Relaxed structures: Zn6S2SeTe3

One point defect at a time was put into Zn6S2SeTe3: Zn vacancy (site 6 of 6); Se-on-Te antisite (site 2 of 3); O interstitial. The perfect cell has 36 atoms. Its lattice was held, and the atoms relaxed.

Zn6S2SeTe3 (Cm), relaxed in r2SCAN:
{"group": "Cm", "cell": {"a": 15.218, "b": 4.104, "c": 9.77, "beta": 105.9}, "sites": [["S", "2a", 0.0977, 0, 0.5835], ["S", "2a", 0.263, 0.5, 0.896], ["Se", "2a", 0.4853, 0, 0.8377], ["Te", "2a", 0.1555, 0, 0.1744], ["Te", "2a", 0.3167, 0.5, 0.5207], ["Te", "2a", 0.4334, 0, 0.2356], ["Zn", "2a", 0.0535, 0.5, 0.0919], ["Zn", "2a", 0.1156, 0.5, 0.7221], ["Zn", "2a", 0.2088, 0, 0.4556], ["Zn", "2a", 0.2777, 0, 0.0323], ["Zn", "2a", 0.3879, 0.5, 0.7933], ["Zn", "2a", 0.455, 0.5, 0.407]]}

Zn6S2SeTe3 (Cm), relaxed in r2SCAN+D4:
{"group": "Cm", "cell": {"a": 15.148, "b": 4.091, "c": 9.724, "beta": 105.84}, "sites": [["S", "2a", 0.0976, 0, 0.584], ["S", "2a", 0.263, 0.5, 0.8961], ["Se", "2a", 0.4852, 0, 0.8372], ["Te", "2a", 0.1555, 0, 0.1743], ["Te", "2a", 0.3165, 0.5, 0.5206], ["Te", "2a", 0.4335, 0, 0.2358], ["Zn", "2a", 0.0535, 0.5, 0.0916], ["Zn", "2a", 0.1157, 0.5, 0.7221], ["Zn", "2a", 0.2086, 0, 0.4555], ["Zn", "2a", 0.2779, 0, 0.0321], ["Zn", "2a", 0.388, 0.5, 0.7934], ["Zn", "2a", 0.4551, 0.5, 0.4073]]}

A neutral Zn vacancy (site 6 of 6) in Zn6S2SeTe3 (Cm), 36-atom cell, relaxed in r2SCAN:
35
Lattice="-2.6519 0 9.403 -7.6091 -6.1561 0.0199 7.6091 -6.1561 -0.0199" pbc="T T T"
Zn 4.166 -8.202 0.302
Zn -3.456 -6.156 0.303
Zn 4.166 -4.11 0.302
Zn 0.462 -10.29 0.856
Zn 0.554 -6.156 0.857
Zn 0.462 -2.022 0.856
Te 1.863 -8.242 1.64
Te 1.863 -4.071 1.64
Te -5.704 -6.156 1.671
Te -1.681 -10.484 2.265
Te -1.641 -6.156 2.254
Te -1.681 -1.828 2.265
Zn -1.74 -8.327 3.825
Zn -1.74 -3.986 3.825
Zn 1.955 -8.119 4.317
Zn 1.955 -4.194 4.317
Zn -5.668 -6.156 4.358
Te 3.589 -6.156 4.73
Te -4.153 -8.243 4.88
Te -4.153 -4.069 4.88
S -0.068 -8.233 5.496
S -0.068 -4.079 5.496
S -7.61 -6.156 5.556
Zn -0.107 -10.346 6.781
Zn -0.165 -6.156 6.765
Zn -0.107 -1.967 6.781
Zn 3.752 -6.156 7.315
Zn -3.795 -8.234 7.461
Zn -3.795 -4.079 7.461
Se -2.443 -10.287 7.859
Se -2.457 -6.156 7.869
Se -2.443 -2.025 7.859
S 1.605 -6.156 8.386
S -5.95 -8.221 8.467
S -5.95 -4.091 8.467

A neutral Zn vacancy (site 6 of 6) in Zn6S2SeTe3 (Cm), 36-atom cell, relaxed in PBEsol:
35
Lattice="-2.6313 0 9.3336 -7.554 -6.1105 0.0187 7.554 -6.1105 -0.0187" pbc="T T T"
Zn 4.142 -8.14 0.309
Zn -3.43 -6.11 0.301
Zn 4.142 -4.081 0.309
Zn 0.552 -6.11 0.85
Zn 0.438 -10.217 0.857
Zn 0.438 -2.004 0.857
Te 1.848 -8.187 1.633
Te 1.848 -4.034 1.633
Te -5.664 -6.11 1.661
Te -1.63 -6.11 2.239
Te -1.68 -10.447 2.279
Te -1.68 -1.774 2.279
Zn -1.717 -8.27 3.785
Zn -1.717 -3.951 3.785
Zn 1.945 -8.05 4.288
Zn -5.634 -6.11 4.324
Zn 1.945 -4.171 4.288
Te 3.604 -6.11 4.67
Te -4.12 -8.182 4.835
Te -4.12 -4.039 4.835
S -0.063 -8.172 5.458
S -7.585 -6.11 5.491
S -0.063 -4.049 5.458
Zn -0.097 -10.267 6.729
Zn -0.16 -6.11 6.714
Zn -0.097 -1.954 6.729
Zn 3.722 -6.11 7.254
Zn -3.768 -8.174 7.404
Zn -3.768 -4.047 7.404
Se -2.422 -10.213 7.796
Se -2.438 -6.11 7.803
Se -2.422 -2.008 7.796
S 1.597 -6.11 8.326
S -5.906 -8.16 8.407
S -5.906 -4.06 8.407

A neutral Zn vacancy (site 6 of 6) in Zn6S2SeTe3 (Cm), 36-atom cell, relaxed in r2SCAN+D4:
35
Lattice="-2.6348 0 9.3598 -7.5742 -6.1359 0.0158 7.5742 -6.1359 -0.0158" pbc="T T T"
Zn 4.151 -8.174 0.305
Zn -3.436 -6.136 0.297
Zn 4.151 -4.097 0.305
Zn 0.457 -10.257 0.855
Zn 0.553 -6.136 0.852
Zn 0.457 -2.014 0.855
Te 1.856 -8.216 1.633
Te 1.856 -4.056 1.633
Te -5.675 -6.136 1.658
Te -1.633 -6.136 2.245
Te -1.674 -10.46 2.267
Te -1.674 -1.812 2.267
Zn -1.728 -8.3 3.807
Zn -1.728 -3.972 3.807
Zn 1.95 -8.089 4.299
Zn -5.648 -6.136 4.331
Zn 1.95 -4.183 4.299
Te 3.59 -6.136 4.704
Te -4.135 -8.214 4.854
Te -4.135 -4.058 4.854
S -0.064 -8.205 5.475
S -7.589 -6.136 5.519
S -0.064 -4.067 5.475
Zn -0.103 -10.311 6.749
Zn -0.159 -6.136 6.735
Zn -0.103 -1.961 6.749
Zn 3.741 -6.136 7.284
Zn -3.773 -8.207 7.426
Zn -3.773 -4.065 7.426
Se -2.427 -10.253 7.821
Se -2.442 -6.136 7.828
Se -2.427 -2.019 7.821
S -5.919 -8.194 8.427
S 1.604 -6.136 8.351
S -5.919 -4.078 8.427

A neutral Se-on-Te antisite (site 2 of 3) in Zn6S2SeTe3 (Cm), 36-atom cell, relaxed in r2SCAN:
36
Lattice="-2.6519 0 9.403 -7.6091 -6.1561 0.0199 7.6091 -6.1561 -0.0199" pbc="T T T"
Zn -3.486 -6.168 0.315
Zn 4.123 -4.093 0.295
Zn 4.218 -8.208 0.369
Zn 0.586 -10.25 0.864
Zn 0.586 -6.166 0.864
Zn 0.44 -2.052 0.945
Te 1.939 -8.208 1.646
Te 1.872 -4.082 1.638
Te -5.738 -6.178 1.658
Te -1.638 -10.278 2.21
Te -1.638 -6.138 2.21
Se -1.653 -2.052 2.218
Zn 5.856 -6.25 3.721
Zn -1.753 -4.01 3.741
Zn -1.763 -8.208 3.824
Zn 1.971 -8.208 4.29
Zn -5.629 -6.149 4.297
Zn 1.98 -4.111 4.277
Te -4.166 -8.208 4.904
Te 3.465 -6.167 4.871
Te -4.144 -4.093 4.89
S -0.06 -8.208 5.482
S -7.681 -6.174 5.475
S -0.072 -4.086 5.455
Zn -0.156 -10.263 6.783
Zn -0.156 -6.153 6.783
Zn -0.165 -2.052 6.787
Zn 3.804 -6.158 7.44
Zn -3.803 -8.208 7.463
Zn -3.806 -4.102 7.46
Se -2.439 -10.26 7.879
Se -2.439 -6.156 7.879
Se -2.462 -2.052 7.927
S -5.985 -8.208 8.429
S 1.636 -6.159 8.432
S -5.973 -4.101 8.452

A neutral Se-on-Te antisite (site 2 of 3) in Zn6S2SeTe3 (Cm), 36-atom cell, relaxed in PBEsol:
36
Lattice="-2.6313 0 9.3336 -7.554 -6.1105 0.0187 7.554 -6.1105 -0.0187" pbc="T T T"
Zn -3.459 -6.122 0.312
Zn 4.095 -4.062 0.293
Zn 4.187 -8.147 0.365
Zn 0.583 -10.173 0.852
Zn 0.583 -6.121 0.852
Zn 0.436 -2.037 0.935
Te 1.926 -8.147 1.641
Te -5.695 -6.132 1.649
Te 1.859 -4.052 1.63
Te -1.625 -10.2 2.193
Te -1.625 -6.094 2.193
Se -1.643 -2.037 2.201
Zn 5.82 -6.203 3.696
Zn -1.734 -3.981 3.714
Zn -1.746 -8.147 3.798
Zn 1.962 -4.082 4.247
Zn 1.952 -8.147 4.263
Zn -5.592 -6.102 4.266
Te 3.443 -6.121 4.832
Te -4.135 -8.147 4.863
Te -4.111 -4.063 4.851
S -0.061 -8.147 5.447
S -7.626 -6.127 5.437
S -0.072 -4.057 5.419
Zn -0.15 -10.189 6.733
Zn -0.15 -6.106 6.733
Zn -0.16 -2.037 6.737
Zn -3.779 -8.147 7.409
Zn 3.773 -6.113 7.388
Zn -3.781 -4.071 7.406
Se -2.421 -10.184 7.813
Se -2.421 -6.11 7.813
Se -2.441 -2.037 7.862
S -5.942 -8.147 8.369
S 1.623 -6.113 8.373
S -5.931 -4.071 8.392

A neutral Se-on-Te antisite (site 2 of 3) in Zn6S2SeTe3 (Cm), 36-atom cell, relaxed in r2SCAN+D4:
36
Lattice="-2.6348 0 9.3598 -7.5742 -6.1359 0.0158 7.5742 -6.1359 -0.0158" pbc="T T T"
Zn -3.467 -6.147 0.309
Zn 4.107 -4.079 0.294
Zn 4.203 -8.181 0.367
Zn 0.584 -10.216 0.858
Zn 0.584 -6.146 0.858
Zn 0.438 -2.045 0.94
Te 1.932 -8.181 1.64
Te -5.71 -6.158 1.647
Te 1.864 -4.069 1.631
Te -1.63 -10.244 2.2
Te -1.63 -6.118 2.2
Se -1.646 -2.045 2.208
Zn 5.832 -6.23 3.709
Zn -1.742 -3.996 3.725
Zn -1.753 -8.181 3.808
Zn 1.961 -8.181 4.272
Zn -5.604 -6.129 4.274
Zn 1.97 -4.098 4.259
Te 3.45 -6.147 4.85
Te -4.147 -8.181 4.879
Te -4.124 -4.079 4.865
S -0.071 -4.073 5.435
S -0.059 -8.181 5.462
S -7.645 -6.153 5.451
Zn -0.149 -10.231 6.753
Zn -0.149 -6.132 6.753
Zn -0.16 -2.045 6.758
Zn -3.781 -8.181 7.429
Zn 3.791 -6.137 7.41
Zn -3.783 -4.089 7.426
Se -2.424 -10.226 7.839
Se -2.424 -6.136 7.839
Se -2.446 -2.045 7.887
S -5.953 -8.181 8.389
S 1.633 -6.139 8.396
S -5.941 -4.087 8.412

A neutral O interstitial in Zn6S2SeTe3 (Cm), 36-atom cell, relaxed in PBEsol:
37
Lattice="-2.6313 0 9.3336 -7.554 -6.1105 0.0187 7.554 -6.1105 -0.0187" pbc="T T T"
Zn 3.95 -8.333 0.2
Zn -3.45 -6.074 0.316
Zn 4.095 -3.785 0.357
Zn 0.567 -6.076 0.834
Zn 0.585 -10.135 0.892
Zn 0.516 -2.017 0.872
Te -5.678 -6.097 1.639
Te 1.88 -4.039 1.644
Te 1.876 -8.088 1.678
Te -1.711 -2.076 2.15
Te -1.619 -10.174 2.216
Te -1.623 -6.09 2.196
Zn 5.747 -6.151 3.739
Zn -1.755 -8.139 3.772
Zn -1.697 -4.06 3.82
Zn 1.989 -8.141 4.283
Zn -5.611 -6.114 4.251
Zn 1.956 -4.09 4.267
Te -4.14 -8.147 4.85
Te -4.12 -4.087 4.841
Te 3.415 -6.102 4.94
S -0.066 -8.202 5.372
S -7.641 -6.146 5.408
S -0.036 -4.137 5.5
Zn -0.116 -10.215 6.653
Zn -0.252 -6.248 6.69
Zn -0.149 -2.051 6.717
Zn -3.777 -8.104 7.39
Zn 3.991 -5.971 7.446
Zn -3.761 -4.028 7.376
Se -2.296 -10.047 7.833
Se -2.457 -6.075 7.808
Se -2.384 -2.021 7.813
O 1.023 -6.831 8.111
S -5.931 -8.029 8.337
S -5.928 -4.147 8.295
S 2.163 -5.821 8.825

A neutral O interstitial in Zn6S2SeTe3 (Cm), 36-atom cell, relaxed in r2SCAN+D4:
37
Lattice="-2.6348 0 9.3598 -7.5742 -6.1359 0.0158 7.5742 -6.1359 -0.0158" pbc="T T T"
Zn 3.971 -8.349 0.196
Zn -3.458 -6.096 0.318
Zn 4.11 -3.812 0.369
Zn 0.57 -6.108 0.843
Zn 0.581 -10.182 0.893
Zn 0.523 -2.028 0.876
Te -5.694 -6.122 1.64
Te 1.886 -4.061 1.645
Te 1.885 -8.13 1.673
Te -1.621 -10.202 2.235
Te -1.628 -6.113 2.207
Te -1.708 -2.079 2.159
Zn 5.769 -6.17 3.75
Zn -1.766 -8.165 3.793
Zn -1.707 -4.073 3.831
Zn 1.991 -8.178 4.289
Zn -5.624 -6.137 4.263
Zn 1.963 -4.106 4.281
Te -4.157 -8.18 4.872
Te 3.423 -6.131 4.939
Te -4.133 -4.101 4.86
S -0.066 -8.234 5.392
S -7.658 -6.169 5.428
S -0.035 -4.154 5.518
Zn -0.116 -10.254 6.68
Zn -0.255 -6.274 6.712
Zn -0.143 -2.061 6.742
Zn -3.783 -8.143 7.417
Zn 4.015 -6.013 7.443
Zn -3.765 -4.051 7.4
Se -2.461 -6.106 7.839
Se -2.384 -2.038 7.838
Se -2.306 -10.101 7.855
O 1.024 -6.857 8.128
S -5.939 -4.157 8.323
S -5.943 -8.066 8.37
S 2.168 -5.83 8.797
